Crystal record: Cr3CoO6 (Pc)

The starting structure is that of CrAl3O6 (Pc), with Cr replaced by Co, and Al replaced by Cr.

Method
VASP relaxed the atoms and the lattice in PBE+U, with PBE PAW potentials (O, Cr_pv, Co), a 520 eV cutoff, Gaussian smearing of 0.05 eV, U = 3.7 eV on Cr d, U = 3.32 eV on Co d and 4×5×3 k-points along the computed cell's own vectors. r2SCAN was run once at that geometry, with no U, from the same starting spins. Its potential for Cr has the 3p shell in the core. The spins are collinear and spin–orbit coupling is left out, so no moment has an orbital part. An atom's moment is the part within a sphere round it, so the atoms' moments needn't add up to the cell's. In a test, such moments on V to Ni lay typically 0.2 to 0.4 μB from measured ordered moments. In a test, a search of spin orders like the one below ended with antiparallel spins for three in four known antiferromagnets, and with parallel ones for seven in eight ferromagnets.

Computing times, on virtual CPUs of a shared Intel Xeon server
Method | k-points | Work | Runs | Total CPU time
PBE+U (VASP) | 4×5×3 | 1 cell of 20 atoms, relaxed | 18 | 13 h
r2SCAN (VASP) | 4×5×3 | 1 cell of 20 atoms, fixed geometry | 1 | 88 min
A total includes any relaxation, mostly from another method's geometry, and further runs for band edges, spin states, other properties or references, whose cells and meshes can differ.

The PBE+U formation energy is against the pure elements, each relaxed by the same method but with no U on Cr or Co. It includes the fitted corrections of Wang et al. (2021) that the Materials Project uses: −0.687 eV for each O, −1.999 eV for each Cr and −1.638 eV for each Co. In a test on known compounds, such values lay typically 0.05 eV per atom from measured enthalpies, and over 0.18 in one case of ten. It doesn't show whether the crystal is stable against other compounds.

Structure
The crystal is monoclinic (Pc). Its 20-atom cell in extended XYZ format, in Å:
20
Lattice="5.3924 0 -0.0004 0 5.0011 0 -0.738 0 7.3182" pbc="T T T"
O 2.858 3.228 6.619
O 4.116 4.186 4.393
O 0.163 4.262 6.597
O 1.488 3.264 4.387
O 2.158 1.009 5.451
O 4.801 1.542 5.46
O 2.527 3.992 1.792
O 3.227 1.773 2.96
O 4.485 0.815 0.734
O 0.532 0.739 2.938
O 5.17 3.459 1.801
O 1.857 1.737 0.728
Cr 1.015 2.503 6.207
Cr 3.694 0.006 6.213
Cr 0.577 0.001 4.76
Cr 1.384 2.498 2.548
Cr 4.063 4.995 2.554
Cr 0.946 5 1.101
Co 3.253 2.503 4.796
Co 3.622 2.498 1.137

Spin moments in μB, in the same order of atoms:
PBE+U: −0.04 −0.02 −0.01 −0.02 −0.02 −0.02 −0.02 −0.04 −0.02 −0.01 −0.02 −0.02 2.93 2.94 −2.89 2.93 2.94 −2.89 0.06 0.06
r2SCAN: −0.02 −0.01 −0.01 −0.01 −0.01 −0.01 −0.01 −0.02 −0.01 −0.01 −0.01 −0.01 2.86 2.86 −2.80 2.86 2.86 −2.80 0.06 0.06

Results
Property | Method and value
Net spin moment of the 20-atom cell | PBE+U gives 6.00 μB, r2SCAN gives 6.00 μB
Formation energy | PBE+U gives −2.070 eV/atom
Volume | PBE+U gives 9.87 Å³ per atom

In PBE+U the state given has antiparallel spins that don't cancel, and a gap at the computed k-points. Its spins started with sizes of 4 μB on Cr. The crystal was first relaxed from a start with parallel spins, and two other patterns of signs were then tried at that geometry. The lower lay 14 meV per atom of Cr below the first state, so it was relaxed in its turn and is the one given. The first had parallel spins, with a net moment of 18.00 μB for this cell. An order that wasn't tried may lie lower. The same was done from high starting moments on Co, which ended 18 meV per atom higher, with up to 3.1 μB on Co. The relaxation kept the symmetry of the atoms and their starting spins. Any distortions of under 0.02 Å were then averaged out.